Trigonal PtCuAl from first principles

The starting structure is a calculated one from the Alexandria database (agm002034941).

We optimised the atoms and lattice with plane-wave r2SCAN in our DFT code, keeping the symmetry. For comparison we relaxed it with PBEsol (our DFT code) and the machine-learned potential MACE-MPA-0.

Computing times, on virtual CPUs of a shared AMD EPYC server
Method | k-points | One run
r2SCAN (our DFT code) | 10×10×7 | 44 s on 1 CPU
r2SCAN (VASP) | 10×10×7 | not given
PBEsol (our DFT code) | 10×10×7 | 30 s on 1 CPU
r2SCAN+SOC (our DFT code) | 10×10×7 | 89 s on 1 CPU
HSE06 (our DFT code) | 10×10×7 | 69 s on 8 CPUs
MACE-MPA-0 | n/a | under 1 s on 1 CPU
One run is the wall time to compute the 6-atom cell from scratch, at fixed geometry with those k-points, plus any analysis of its bands, orbitals and charges, which differs between methods.

The density of states is a broadened average over interpolated bands, and can be 20% or more from the value at the Fermi level itself.

The crystal is trigonal (P-3m1). Its primitive cell in JSON:
{"lattice_angstrom": [[4.2531, 0.0, 0.0], [-2.1266, 3.6833, 0.0], [0.0, 0.0, 5.2193]], "species": ["Al", "Al", "Cu", "Cu", "Pt", "Pt"], "fractional": [[0.3333, 0.6667, 0.6921], [0.6667, 0.3333, 0.3079], [0.0, 0.0, 0.0], [0.0, 0.0, 0.5], [0.3333, 0.6667, 0.2033], [0.6667, 0.3333, 0.7967]]}

Method | Formation energy (eV/atom) | Volume per atom (Å³) | Density of states at E_F (states/eV per atom) | Highest phonon at Γ (cm⁻¹)
r2SCAN | −0.679 | 13.63 | 0.29 | n/a
PBEsol | −0.633 | 13.51 | 0.31 | 311
MACE-MPA-0 | −0.645 | 13.95 | n/a | 274

It has no band gap in r2SCAN. It has none in HSE06 either.

At 0 K, PBEsol finds almost no stiffness against one strain.